Relaxed structures: Ba4GeP

One point defect at a time was put into Ba4GeP: P vacancy; Ge vacancy; Ba vacancy. The perfect cell has 24 atoms. Its lattice was held, and the atoms relaxed.

A neutral P vacancy in Ba4GeP (P4/mmm), 24-atom cell, relaxed in r2SCAN:
{"group": "I4/mmm", "cell": {"a": 11.116, "c": 15.674}, "sites": [["Ba", "16n", 0, 0.2478, 0.3792], ["Ba", "16n", 0, 0.2596, 0.1255], ["Ge", "8f", 0.25, 0.25, 0.25], ["P", "2b", 0, 0, 0.5], ["P", "4c", 0, 0.5, 0]]}

A neutral P vacancy in Ba4GeP (P4/mmm), 24-atom cell, relaxed in PBEsol:
{"group": "I4/mmm", "cell": {"a": 10.905, "c": 15.414}, "sites": [["Ba", "16n", 0, 0.248, 0.3796], ["Ba", "16n", 0, 0.2599, 0.125], ["Ge", "8f", 0.25, 0.25, 0.25], ["P", "2b", 0, 0, 0.5], ["P", "4c", 0, 0.5, 0]]}

A neutral Ge vacancy in Ba4GeP (P4/mmm), 24-atom cell, relaxed in r2SCAN:
{"group": "I4/mmm", "cell": {"a": 11.116, "c": 15.674}, "sites": [["Ba", "16n", 0, 0.2466, 0.3732], ["Ba", "16n", 0, 0.258, 0.1335], ["Ge", "2b", 0, 0, 0.5], ["Ge", "4c", 0, 0.5, 0], ["P", "8f", 0.25, 0.25, 0.25]]}

A neutral Ge vacancy in Ba4GeP (P4/mmm), 24-atom cell, relaxed in PBEsol:
{"group": "I4/mmm", "cell": {"a": 10.905, "c": 15.414}, "sites": [["Ba", "16n", 0, 0.2468, 0.3728], ["Ba", "16n", 0, 0.2575, 0.134], ["Ge", "2b", 0, 0, 0.5], ["Ge", "4c", 0, 0.5, 0], ["P", "8f", 0.25, 0.25, 0.25]]}

A neutral Ba vacancy in Ba4GeP (P4/mmm), 24-atom cell, relaxed in r2SCAN:
23
Lattice="5.5582 -5.5582 -7.8369 5.5582 -5.5582 7.8369 -5.5582 -5.5582 7.8369" pbc="T T T"
Ba 5.558 -8.337 -2.04
Ba 2.778 -5.556 -1.998
Ge 5.558 -11.092 0.001
Ge 5.558 -5.583 0.001
Ba 2.549 -10.88 2.012
Ba 8.568 -10.88 2.012
Ba 5.558 -8.337 2.005
Ba 2.549 -5.795 2.012
Ba 0 -2.779 2.019
P 2.797 -13.896 3.934
P 8.319 -13.896 3.934
P 2.9 -8.337 3.999
P 8.216 -8.337 3.999
Ba 0 -8.337 5.422
Ba 2.78 -11.114 5.838
Ba 5.558 -8.337 5.848
Ba -2.78 -5.56 5.838
Ba 2.78 -5.56 5.838
Ba 5.558 -13.896 6.125
Ge 5.558 -11.025 7.773
Ge 5.558 -5.649 7.773
Ba 3.01 -11.353 9.849
Ba 0 -8.337 9.827

A neutral Ba vacancy in Ba4GeP (P4/mmm), 24-atom cell, relaxed in PBEsol:
23
Lattice="5.4523 -5.4523 -7.7072 5.4523 -5.4523 7.7072 -5.4523 -5.4523 7.7072" pbc="T T T"
Ba 5.452 -8.178 -2.014
Ba 2.718 -5.455 -1.973
Ge 5.452 -10.887 -0.009
Ge 5.452 -5.47 -0.009
Ba 2.515 -10.676 1.986
Ba 8.39 -10.676 1.986
Ba 5.452 -8.178 1.978
Ba 2.515 -5.68 1.986
Ba 0 -2.726 1.99
P 2.744 -13.631 3.86
P 8.16 -13.631 3.86
P 2.835 -8.178 3.931
P 8.07 -8.178 3.931
Ba 0 -8.178 5.35
Ba 2.734 -10.908 5.735
Ba 5.452 -8.178 5.743
Ba -2.734 -5.449 5.735
Ba 2.734 -5.449 5.735
Ba 5.452 -13.631 6.006
Ge 5.452 -10.825 7.663
Ge 5.452 -5.532 7.663
Ba 2.938 -11.133 9.693
Ba 0 -8.178 9.672
